Relaxed structures: Cs2PbCl6

In Cs2PbCl6, every Cs atom was replaced by Na, K, Rb or Tl. Each began in the structure of Cs2PbCl6, and the atoms and the lattice relaxed within its symmetry.

Cs2PbCl6 (P-3m1), relaxed in HSE06 (our DFT code):
{"group": "P-3m1", "cell": {"a": 7.46, "c": 6.386}, "sites": [["Cl", "6i", 0.1623, 0.3247, 0.7772], ["Cs", "2d", "1/3", "2/3", 0.2489], ["Pb", "1a", 0, 0, 0]]}

Cs2PbCl6 (P-3m1), relaxed in r2SCAN (our DFT code):
{"group": "P-3m1", "cell": {"a": 7.379, "c": 6.177}, "sites": [["Cl", "6i", 0.1655, 0.3311, 0.7695], ["Cs", "2d", "1/3", "2/3", 0.2596], ["Pb", "1a", 0, 0, 0]]}

Cs2PbCl6 (P-3m1), relaxed in optB86b-vdW (VASP):
{"group": "P-3m1", "cell": {"a": 7.294, "c": 6.03}, "sites": [["Cl", "6i", 0.1688, 0.3376, 0.7631], ["Cs", "2d", "1/3", "2/3", 0.2583], ["Pb", "1a", 0, 0, 0]]}

Cs2PbCl6 (P-3m1), relaxed in r2SCAN+rVV10 (VASP):
{"group": "P-3m1", "cell": {"a": 7.275, "c": 6.015}, "sites": [["Cl", "6i", 0.1676, 0.3352, 0.764], ["Cs", "2d", "1/3", "2/3", 0.2615], ["Pb", "1a", 0, 0, 0]]}

Cs2PbCl6 (P-3m1), relaxed in mBEEF (VASP):
{"group": "P-3m1", "cell": {"a": 7.486, "c": 6.284}, "sites": [["Cl", "6i", 0.163, 0.326, 0.773], ["Cs", "2d", "1/3", "2/3", 0.265], ["Pb", "1a", 0, 0, 0]]}

Cs2PbCl6 (P-3m1), relaxed in HISS+SOC (our DFT code):
{"group": "P-3m1", "cell": {"a": 7.377, "c": 6.304}, "sites": [["Cl", "6i", 0.1624, 0.3248, 0.7765], ["Cs", "2d", "1/3", "2/3", 0.2496], ["Pb", "1a", 0, 0, 0]]}

Na2PbCl6 (P-3m1), unstable to distortion according to a learned potential, relaxed in PBEsol (our DFT code) (doubtful: two programs disagree under PBEsol):
{"group": "P-3m1", "cell": {"a": 7.125, "c": 6.639}, "sites": [["Cl", "6i", 0.1697, 0.3394, 0.785], ["Na", "2d", "1/3", "2/3", 0.0739], ["Pb", "1a", 0, 0, 0]]}

Na2PbCl6 (P-3m1), unstable to distortion according to a learned potential, relaxed in r2SCAN (our DFT code) (doubtful: two programs disagree under PBEsol):
{"group": "P-3m1", "cell": {"a": 7.18, "c": 6.247}, "sites": [["Cl", "6i", 0.169, 0.338, 0.7721], ["Na", "2d", "1/3", "2/3", 0.0792], ["Pb", "1a", 0, 0, 0]]}

Na2PbCl6 (P-3m1), unstable to distortion according to a learned potential, relaxed in optB86b-vdW (VASP) (doubtful: it relaxed to a cell whose proportions differ from the given one's by over 8%):
{"group": "P-3m1", "cell": {"a": 7.081, "c": 5.786}, "sites": [["Cl", "6i", 0.1739, 0.3478, 0.7578], ["Na", "2d", "1/3", "2/3", 0.1228], ["Pb", "1a", 0, 0, 0]]}

Na2PbCl6 (P-3m1), unstable to distortion according to a learned potential, relaxed in HISS+SOC (our DFT code):
{"group": "P-3m1", "cell": {"a": 7.193, "c": 6.683}, "sites": [["Cl", "6i", 0.1656, 0.3313, 0.7888], ["Na", "2d", "1/3", "2/3", 0.0631], ["Pb", "1a", 0, 0, 0]]}

K2PbCl6 (P-3m1), unstable to distortion according to a learned potential, relaxed in PBEsol (our DFT code):
{"group": "P-3m1", "cell": {"a": 7.088, "c": 6.01}, "sites": [["Cl", "6i", 0.1718, 0.3437, 0.7658], ["K", "2d", "1/3", "2/3", 0.2069], ["Pb", "1a", 0, 0, 0]]}

K2PbCl6 (P-3m1), unstable to distortion according to a learned potential, relaxed in r2SCAN (our DFT code):
{"group": "P-3m1", "cell": {"a": 7.14, "c": 5.958}, "sites": [["Cl", "6i", 0.1709, 0.3419, 0.7638], ["K", "2d", "1/3", "2/3", 0.221], ["Pb", "1a", 0, 0, 0]]}

K2PbCl6 (P-3m1), unstable to distortion according to a learned potential, relaxed in optB86b-vdW (VASP):
{"group": "P-3m1", "cell": {"a": 7.09, "c": 5.768}, "sites": [["Cl", "6i", 0.1742, 0.3483, 0.7573], ["K", "2d", "1/3", "2/3", 0.2349], ["Pb", "1a", 0, 0, 0]]}

K2PbCl6 (P-3m1), unstable to distortion according to a learned potential, relaxed in r2SCAN+rVV10 (VASP):
{"group": "P-3m1", "cell": {"a": 7.055, "c": 5.756}, "sites": [["Cl", "6i", 0.1732, 0.3464, 0.758], ["K", "2d", "1/3", "2/3", 0.2363], ["Pb", "1a", 0, 0, 0]]}

K2PbCl6 (P-3m1), unstable to distortion according to a learned potential, relaxed in mBEEF (VASP):
{"group": "P-3m1", "cell": {"a": 7.181, "c": 6.008}, "sites": [["Cl", "6i", 0.1697, 0.3393, 0.7657], ["K", "2d", "1/3", "2/3", 0.2256], ["Pb", "1a", 0, 0, 0]]}

K2PbCl6 (P-3m1), unstable to distortion according to a learned potential, relaxed in HISS+SOC (our DFT code):
{"group": "P-3m1", "cell": {"a": 7.146, "c": 6.229}, "sites": [["Cl", "6i", 0.1671, 0.3343, 0.7746], ["K", "2d", "1/3", "2/3", 0.1951], ["Pb", "1a", 0, 0, 0]]}

Rb2PbCl6 (P-3m1), unstable to distortion according to a learned potential, relaxed in PBEsol (our DFT code):
{"group": "P-3m1", "cell": {"a": 7.15, "c": 6.037}, "sites": [["Cl", "6i", 0.1705, 0.3411, 0.7663], ["Pb", "1a", 0, 0, 0], ["Rb", "2d", "1/3", "2/3", 0.2351]]}

Rb2PbCl6 (P-3m1), unstable to distortion according to a learned potential, relaxed in r2SCAN (our DFT code):
{"group": "P-3m1", "cell": {"a": 7.216, "c": 6.024}, "sites": [["Cl", "6i", 0.1692, 0.3385, 0.7653], ["Pb", "1a", 0, 0, 0], ["Rb", "2d", "1/3", "2/3", 0.2448]]}

Rb2PbCl6 (P-3m1), unstable to distortion according to a learned potential, relaxed in optB86b-vdW (VASP):
{"group": "P-3m1", "cell": {"a": 7.156, "c": 5.88}, "sites": [["Cl", "6i", 0.1722, 0.3444, 0.7595], ["Pb", "1a", 0, 0, 0], ["Rb", "2d", "1/3", "2/3", 0.2475]]}

Rb2PbCl6 (P-3m1), unstable to distortion according to a learned potential, relaxed in r2SCAN+rVV10 (VASP):
{"group": "P-3m1", "cell": {"a": 7.127, "c": 5.862}, "sites": [["Cl", "6i", 0.1712, 0.3423, 0.7601], ["Pb", "1a", 0, 0, 0], ["Rb", "2d", "1/3", "2/3", 0.2501]]}

Rb2PbCl6 (P-3m1), unstable to distortion according to a learned potential, relaxed in mBEEF (VASP):
{"group": "P-3m1", "cell": {"a": 7.288, "c": 6.102}, "sites": [["Cl", "6i", 0.1673, 0.3347, 0.768], ["Pb", "1a", 0, 0, 0], ["Rb", "2d", "1/3", "2/3", 0.2505]]}

Rb2PbCl6 (P-3m1), unstable to distortion according to a learned potential, relaxed in HISS+SOC (our DFT code):
{"group": "P-3m1", "cell": {"a": 7.22, "c": 6.202}, "sites": [["Cl", "6i", 0.1657, 0.3315, 0.7735], ["Pb", "1a", 0, 0, 0], ["Rb", "2d", "1/3", "2/3", 0.2285]]}

Tl2PbCl6 (P-3m1), unstable to distortion according to a learned potential, relaxed in PBEsol (our DFT code):
{"group": "P-3m1", "cell": {"a": 7.057, "c": 5.936}, "sites": [["Cl", "6i", 0.1727, 0.3453, 0.7623], ["Pb", "1a", 0, 0, 0], ["Tl", "2d", "1/3", "2/3", 0.1875]]}

Tl2PbCl6 (P-3m1), unstable to distortion according to a learned potential, relaxed in r2SCAN (our DFT code):
{"group": "P-3m1", "cell": {"a": 7.151, "c": 5.936}, "sites": [["Cl", "6i", 0.1709, 0.3418, 0.7625], ["Pb", "1a", 0, 0, 0], ["Tl", "2d", "1/3", "2/3", 0.2063]]}

Tl2PbCl6 (P-3m1), unstable to distortion according to a learned potential, relaxed in optB86b-vdW (VASP) (doubtful: it relaxed to a cell whose proportions differ from the given one's by over 8%):
{"group": "P-3m1", "cell": {"a": 7.091, "c": 5.751}, "sites": [["Cl", "6i", 0.1741, 0.3483, 0.7552], ["Pb", "1a", 0, 0, 0], ["Tl", "2d", "1/3", "2/3", 0.2219]]}

Tl2PbCl6 (P-3m1), unstable to distortion according to a learned potential, relaxed in r2SCAN+rVV10 (VASP) (doubtful: it relaxed to a cell whose proportions differ from the given one's by over 8%):
{"group": "P-3m1", "cell": {"a": 7.054, "c": 5.728}, "sites": [["Cl", "6i", 0.1733, 0.3466, 0.7559], ["Pb", "1a", 0, 0, 0], ["Tl", "2d", "1/3", "2/3", 0.2265]]}

Tl2PbCl6 (P-3m1), unstable to distortion according to a learned potential, relaxed in mBEEF (VASP):
{"group": "P-3m1", "cell": {"a": 7.299, "c": 6.124}, "sites": [["Cl", "6i", 0.1671, 0.3341, 0.7687], ["Pb", "1a", 0, 0, 0], ["Tl", "2d", "1/3", "2/3", 0.2044]]}

Tl2PbCl6 (P-3m1), unstable to distortion according to a learned potential, relaxed in HISS+SOC (our DFT code):
{"group": "P-3m1", "cell": {"a": 7.183, "c": 6.374}, "sites": [["Cl", "6i", 0.1663, 0.3327, 0.7793], ["Pb", "1a", 0, 0, 0], ["Tl", "2d", "1/3", "2/3", 0.1674]]}

Rb2PbCl6 (P-3m1), held on the lattice of Cs2PbCl6, relaxed in HSE06 (our DFT code):
{"group": "P-3m1", "cell": {"a": 7.46, "c": 6.386}, "sites": [["Cl", "6i", 0.1628, 0.3256, 0.7783], ["Pb", "1a", 0, 0, 0], ["Rb", "2d", "1/3", "2/3", 0.2081]]}

Rb2PbCl6 (P-3m1), held on the lattice of Cs2PbCl6, relaxed in PBEsol (our DFT code):
{"group": "P-3m1", "cell": {"a": 7.279, "c": 6.146}, "sites": [["Cl", "6i", 0.1681, 0.3362, 0.7705], ["Pb", "1a", 0, 0, 0], ["Rb", "2d", "1/3", "2/3", 0.221]]}

Rb2PbCl6 (P-3m1), held on the lattice of Cs2PbCl6, relaxed in r2SCAN (our DFT code):
{"group": "P-3m1", "cell": {"a": 7.379, "c": 6.177}, "sites": [["Cl", "6i", 0.1662, 0.3324, 0.7707], ["Pb", "1a", 0, 0, 0], ["Rb", "2d", "1/3", "2/3", 0.2291]]}

Rb2PbCl6 (P-3m1), held on the lattice of Cs2PbCl6, relaxed in optB86b-vdW (VASP):
{"group": "P-3m1", "cell": {"a": 7.294, "c": 6.029}, "sites": [["Cl", "6i", 0.1697, 0.3394, 0.7644], ["Pb", "1a", 0, 0, 0], ["Rb", "2d", "1/3", "2/3", 0.2417]]}

Rb2PbCl6 (P-3m1), held on the lattice of Cs2PbCl6, relaxed in r2SCAN+rVV10 (VASP):
{"group": "P-3m1", "cell": {"a": 7.275, "c": 6.013}, "sites": [["Cl", "6i", 0.1685, 0.3371, 0.7654], ["Pb", "1a", 0, 0, 0], ["Rb", "2d", "1/3", "2/3", 0.2432]]}

Rb2PbCl6 (P-3m1), held on the lattice of Cs2PbCl6, relaxed in mBEEF (VASP):
{"group": "P-3m1", "cell": {"a": 7.485, "c": 6.285}, "sites": [["Cl", "6i", 0.1638, 0.3277, 0.774], ["Pb", "1a", 0, 0, 0], ["Rb", "2d", "1/3", "2/3", 0.2312]]}

Rb2PbCl6 (P-3m1), held on the lattice of Cs2PbCl6, relaxed in HISS+SOC (our DFT code):
{"group": "P-3m1", "cell": {"a": 7.378, "c": 6.312}, "sites": [["Cl", "6i", 0.1628, 0.3256, 0.7778], ["Pb", "1a", 0, 0, 0], ["Rb", "2d", "1/3", "2/3", 0.2107]]}
